Computed properties of NaMgGaO3 (C2/c)

This crystal was modelled from NaMgBO3 (C2/c) by replacing B by Ga.

How was it computed?
Our DFT code relaxed the cell in r2SCAN, with our DFT code's soft PAW datasets, plane waves to 500 eV, Gaussian smearing of 0.1 eV. That geometry also served for the hybrid HSE06+D3(BJ)-ATM (our DFT code). A copy was also relaxed with PBEsol (our DFT code).

Computing times, on virtual CPUs of a shared Intel Xeon (Granite Rapids) server
Method | k-points | One run
r2SCAN (our DFT code) | 8×8×6 | 3.5 min on 2 CPUs
r2SCAN (VASP) | 8×8×6 | not given
PBEsol (our DFT code) | 8×8×6 | 2.5 min on 1 CPU
r2SCAN+D3(BJ)-ATM (our DFT code) | 8×8×6 | 2.8 min on 1 CPU
HSE06+D3(BJ)-ATM (our DFT code) | 5×5×4 | 1.9 min on 6 CPUs
One run is the wall time to compute the 12-atom cell from scratch, at fixed geometry with those k-points, plus any analysis of its bands, orbitals and charges, which differs between methods.

The cell's proportions changed by 32% as it relaxed. A machine-learned potential finds that this structure, once disturbed, distorts and gains at least 69 meV per atom. In r2SCAN, the valence edge lies off the points of symmetry and was only roughly located, which at times puts the hole mass 10% or more off.

Where are the atoms?
Monoclinic, C2/c (No. 15), with a = 5.659 Å, b = 9.708 Å, c = 5.540 Å, β = 113.9°
Ga 4e (0, 0.347, 1/4)
O 8f (0.238, 0.413, 0.150), 4e (0, 0.162, 1/4)
Na 4e (0, 0.705, 1/4)
Mg 4a (0, 0, 0)

Na has 4 O at 2.37 to 2.43 Å; Mg has 6 O at 2.08 to 2.14 Å; Ga has 3 O at 1.77 to 1.80 Å.

What does the calculation predict?
Property | r2SCAN | HSE06+D3(BJ)-ATM | PBEsol
Band gap (eV) | 2.95 | 3.98 | 2.20
Formation energy (eV/atom) | −2.089 | n/a | −1.929
Volume per atom (Å³) | 11.60 | n/a | 11.67
Harmonic-mean electron mass (m_e) | 0.352 | n/a | 0.315
Harmonic-mean hole mass (m_e) | 2.35 | n/a | 2.27
Highest TO phonon at Γ (cm⁻¹) | n/a | n/a | 737

In r2SCAN the gap is indirect; the valence edge is mainly O p. Local-orbital PBE in the program CP2K disagrees on the volume per atom, giving 12.49 Å³.

What is known of its stability?
At 0 K, PBEsol finds it unstable, with imaginary vibration at the zone centre (down to 108i cm⁻¹).